Relaxed structures: NiO

A uniaxial stress strained NiO along [1-100]. Positive strain is tensile. The atoms and the rest of the lattice relaxed, so that the only stress is the imposed one.

NiO (R-3m), spin-polarized, relaxed in PBEsol (our DFT code):
{"group": "R-3m", "cell": {"a": 2.923, "c": 7.087}, "sites": [["Ni", "3a", 0, 0, 0], ["O", "3b", 0, 0, 0.5]]}

NiO (R-3m), spin-polarized, relaxed in PBEsol+U (VASP):
{"group": "R-3m", "cell": {"a": 2.904, "c": 7.101}, "sites": [["Ni", "3a", 0, 0, 0], ["O", "3b", 0, 0, 0.5]]}

NiO (R-3m), spin-polarized, relaxed in r2SCAN (VASP):
{"group": "R-3m", "cell": {"a": 2.947, "c": 7.192}, "sites": [["Ni", "3a", 0, 0, 0], ["O", "3b", 0, 0, 0.5]]}

NiO (R-3m), -0.75% uniaxial strain along [1-100], spin-polarized, relaxed in PBEsol (our DFT code):
{"group": "C2/m", "cell": {"a": 5.025, "b": 2.93, "c": 2.898, "beta": 125.12}, "sites": [["Ni", "2a", 0, 0, 0], ["O", "2d", 0, 0.5, 0.5]]}

NiO (R-3m), +0.75% uniaxial strain along [1-100], spin-polarized, relaxed in PBEsol (our DFT code):
{"group": "C2/m", "cell": {"a": 5.001, "b": 2.916, "c": 2.909, "beta": 124.36}, "sites": [["Ni", "2a", 0, 0, 0], ["O", "2d", 0, 0.5, 0.5]]}

NiO (R-3m), +0.75% uniaxial strain along [1-100], spin-polarized, relaxed in PBEsol+U (VASP):
{"group": "C2/m", "cell": {"a": 5.013, "b": 2.898, "c": 2.905, "beta": 124.76}, "sites": [["Ni", "2a", 0, 0, 0], ["O", "2d", 0, 0.5, 0.5]]}

NiO (R-3m), +0.75% uniaxial strain along [1-100], spin-polarized, relaxed in r2SCAN (VASP):
{"group": "C2/m", "cell": {"a": 5.077, "b": 2.941, "c": 2.945, "beta": 124.66}, "sites": [["Ni", "2a", 0, 0, 0], ["O", "2d", 0, 0.5, 0.5]]}

NiO (R-3m), +1.5% uniaxial strain along [1-100], spin-polarized, relaxed in PBEsol (our DFT code):
{"group": "C2/m", "cell": {"a": 4.986, "b": 2.909, "c": 2.914, "beta": 123.91}, "sites": [["Ni", "2a", 0, 0, 0], ["O", "2d", 0, 0.5, 0.5]]}

NiO (R-3m), +1.5% uniaxial strain along [1-100], other dimensions held, spin-polarized, relaxed in PBEsol (our DFT code):
{"group": "C2/m", "cell": {"a": 5.026, "b": 2.923, "c": 2.918, "beta": 124.13}, "sites": [["Ni", "2a", 0, 0, 0], ["O", "2d", 0, 0.5, 0.5]]}

NiO (R-3m), +1.5% uniaxial strain along [1-100], other dimensions held, spin-polarized, relaxed in PBEsol+U (VASP):
{"group": "C2/m", "cell": {"a": 5.031, "b": 2.904, "c": 2.915, "beta": 124.52}, "sites": [["Ni", "2a", 0, 0, 0], ["O", "2d", 0, 0.5, 0.5]]}

NiO (R-3m), +1.5% uniaxial strain along [1-100], other dimensions held, spin-polarized, relaxed in r2SCAN (VASP):
{"group": "C2/m", "cell": {"a": 5.096, "b": 2.947, "c": 2.955, "beta": 124.41}, "sites": [["Ni", "2a", 0, 0, 0], ["O", "2d", 0, 0.5, 0.5]]}
